Relaxed structures: CaY2O4

In CaY2O4, every Y atom was replaced by Sc, La or Lu. Each began in the structure of CaY2O4, and the atoms and the lattice relaxed within its symmetry.

CaY2O4 (Fd-3m), relaxed in r2SCAN-L (VASP):
{"group": "Fd-3m", "origin": 2, "cell": {"a": 9.589}, "sites": [["Ca", "8a", 0.125, 0.125, 0.125], ["O", "32e", 0.0129, 0.0129, 0.7371], ["Y", "16d", 0, 0, 0.5]]}

CaY2O4 (Fd-3m), relaxed in CAM-B3LYP (our DFT code):
{"group": "Fd-3m", "origin": 2, "cell": {"a": 9.612}, "sites": [["Ca", "8a", 0.125, 0.125, 0.125], ["O", "32e", 0.0132, 0.0132, 0.7368], ["Y", "16d", 0, 0, 0.5]]}

CaY2O4 (Fd-3m), relaxed in AM05 (SIESTA):
{"group": "Fd-3m", "origin": 2, "cell": {"a": 9.583}, "sites": [["Ca", "8a", 0.125, 0.125, 0.125], ["O", "32e", 0.0133, 0.0133, 0.7367], ["Y", "16d", 0, 0, 0.5]]}

CaSc2O4 (Fd-3m), relaxed in HSE06 (our DFT code):
{"group": "Fd-3m", "origin": 2, "cell": {"a": 9.061}, "sites": [["Ca", "8a", 0.125, 0.125, 0.125], ["O", "32e", 0.0164, 0.0164, 0.7336], ["Sc", "16d", 0, 0, 0.5]]}

CaSc2O4 (Fd-3m), relaxed in PBEsol (our DFT code):
{"group": "Fd-3m", "origin": 2, "cell": {"a": 9.021}, "sites": [["Ca", "8a", 0.125, 0.125, 0.125], ["O", "32e", 0.0161, 0.0161, 0.7339], ["Sc", "16d", 0, 0, 0.5]]}

CaSc2O4 (Fd-3m), relaxed in LDA (VASP):
{"group": "Fd-3m", "origin": 2, "cell": {"a": 8.945}, "sites": [["Ca", "8a", 0.125, 0.125, 0.125], ["O", "32e", 0.0159, 0.0159, 0.7341], ["Sc", "16d", 0, 0, 0.5]]}

CaSc2O4 (Fd-3m), relaxed in r2SCAN-L (VASP):
{"group": "Fd-3m", "origin": 2, "cell": {"a": 9.074}, "sites": [["Ca", "8a", 0.125, 0.125, 0.125], ["O", "32e", 0.0161, 0.0161, 0.7339], ["Sc", "16d", 0, 0, 0.5]]}

CaSc2O4 (Fd-3m), relaxed in CAM-B3LYP (our DFT code):
{"group": "Fd-3m", "origin": 2, "cell": {"a": 9.072}, "sites": [["Ca", "8a", 0.125, 0.125, 0.125], ["O", "32e", 0.0164, 0.0164, 0.7336], ["Sc", "16d", 0, 0, 0.5]]}

CaLa2O4 (Fd-3m), relaxed in LDA (VASP):
{"group": "Fd-3m", "origin": 2, "cell": {"a": 9.976}, "sites": [["Ca", "8a", 0.125, 0.125, 0.125], ["La", "16d", 0, 0, 0.5], ["O", "32e", 0.0094, 0.0094, 0.7406]]}

CaLa2O4 (Fd-3m), relaxed in r2SCAN-L (VASP):
{"group": "Fd-3m", "origin": 2, "cell": {"a": 10.121}, "sites": [["Ca", "8a", 0.125, 0.125, 0.125], ["La", "16d", 0, 0, 0.5], ["O", "32e", 0.0097, 0.0097, 0.7403]]}

CaLa2O4 (Fd-3m), relaxed in CAM-B3LYP (our DFT code):
{"group": "Fd-3m", "origin": 2, "cell": {"a": 10.171}, "sites": [["Ca", "8a", 0.125, 0.125, 0.125], ["La", "16d", 0, 0, 0.5], ["O", "32e", 0.0101, 0.0101, 0.7399]]}

CaLu2O4 (Fd-3m), relaxed in HSE06 (our DFT code):
{"group": "Fd-3m", "origin": 2, "cell": {"a": 9.45}, "sites": [["Ca", "8a", 0.125, 0.125, 0.125], ["Lu", "16d", 0, 0, 0.5], ["O", "32e", 0.0137, 0.0137, 0.7363]]}

CaLu2O4 (Fd-3m), relaxed in PBEsol (our DFT code):
{"group": "Fd-3m", "origin": 2, "cell": {"a": 9.382}, "sites": [["Ca", "8a", 0.125, 0.125, 0.125], ["Lu", "16d", 0, 0, 0.5], ["O", "32e", 0.0136, 0.0136, 0.7364]]}

CaLu2O4 (Fd-3m), relaxed in LDA (VASP):
{"group": "Fd-3m", "origin": 2, "cell": {"a": 9.301}, "sites": [["Ca", "8a", 0.125, 0.125, 0.125], ["Lu", "16d", 0, 0, 0.5], ["O", "32e", 0.0133, 0.0133, 0.7367]]}

CaLu2O4 (Fd-3m), relaxed in r2SCAN-L (VASP):
{"group": "Fd-3m", "origin": 2, "cell": {"a": 9.449}, "sites": [["Ca", "8a", 0.125, 0.125, 0.125], ["Lu", "16d", 0, 0, 0.5], ["O", "32e", 0.0136, 0.0136, 0.7364]]}

CaLu2O4 (Fd-3m), relaxed in CAM-B3LYP (our DFT code):
{"group": "Fd-3m", "origin": 2, "cell": {"a": 9.468}, "sites": [["Ca", "8a", 0.125, 0.125, 0.125], ["Lu", "16d", 0, 0, 0.5], ["O", "32e", 0.0138, 0.0138, 0.7362]]}

CaLu2O4 (Fd-3m), relaxed in AM05 (SIESTA):
{"group": "Fd-3m", "origin": 2, "cell": {"a": 9.421}, "sites": [["Ca", "8a", 0.125, 0.125, 0.125], ["Lu", "16d", 0, 0, 0.5], ["O", "32e", 0.0138, 0.0138, 0.7362]]}

CaLa2O4 (Fd-3m), held on the lattice of CaY2O4, relaxed in HSE06 (our DFT code):
{"group": "Fd-3m", "origin": 2, "cell": {"a": 9.588}, "sites": [["Ca", "8a", 0.125, 0.125, 0.125], ["La", "16d", 0, 0, 0.5], ["O", "32e", 0.0065, 0.0065, 0.7435]]}

CaLa2O4 (Fd-3m), held on the lattice of CaY2O4, relaxed in PBEsol (our DFT code):
{"group": "Fd-3m", "origin": 2, "cell": {"a": 9.541}, "sites": [["Ca", "8a", 0.125, 0.125, 0.125], ["La", "16d", 0, 0, 0.5], ["O", "32e", 0.0062, 0.0062, 0.7438]]}

CaLa2O4 (Fd-3m), held on the lattice of CaY2O4, relaxed in r2SCAN (our DFT code):
{"group": "Fd-3m", "origin": 2, "cell": {"a": 9.601}, "sites": [["Ca", "8a", 0.125, 0.125, 0.125], ["La", "16d", 0, 0, 0.5], ["O", "32e", 0.0061, 0.0061, 0.7439]]}

CaLa2O4 (Fd-3m), held on the lattice of CaY2O4, relaxed in LDA (VASP):
{"group": "Fd-3m", "origin": 2, "cell": {"a": 9.455}, "sites": [["Ca", "8a", 0.125, 0.125, 0.125], ["La", "16d", 0, 0, 0.5], ["O", "32e", 0.0057, 0.0057, 0.7443]]}

CaLa2O4 (Fd-3m), held on the lattice of CaY2O4, relaxed in r2SCAN-L (VASP):
{"group": "Fd-3m", "origin": 2, "cell": {"a": 9.589}, "sites": [["Ca", "8a", 0.125, 0.125, 0.125], ["La", "16d", 0, 0, 0.5], ["O", "32e", 0.0061, 0.0061, 0.7439]]}

CaLa2O4 (Fd-3m), held on the lattice of CaY2O4, relaxed in CAM-B3LYP (our DFT code):
{"group": "Fd-3m", "origin": 2, "cell": {"a": 9.612}, "sites": [["Ca", "8a", 0.125, 0.125, 0.125], ["La", "16d", 0, 0, 0.5], ["O", "32e", 0.0063, 0.0063, 0.7437]]}
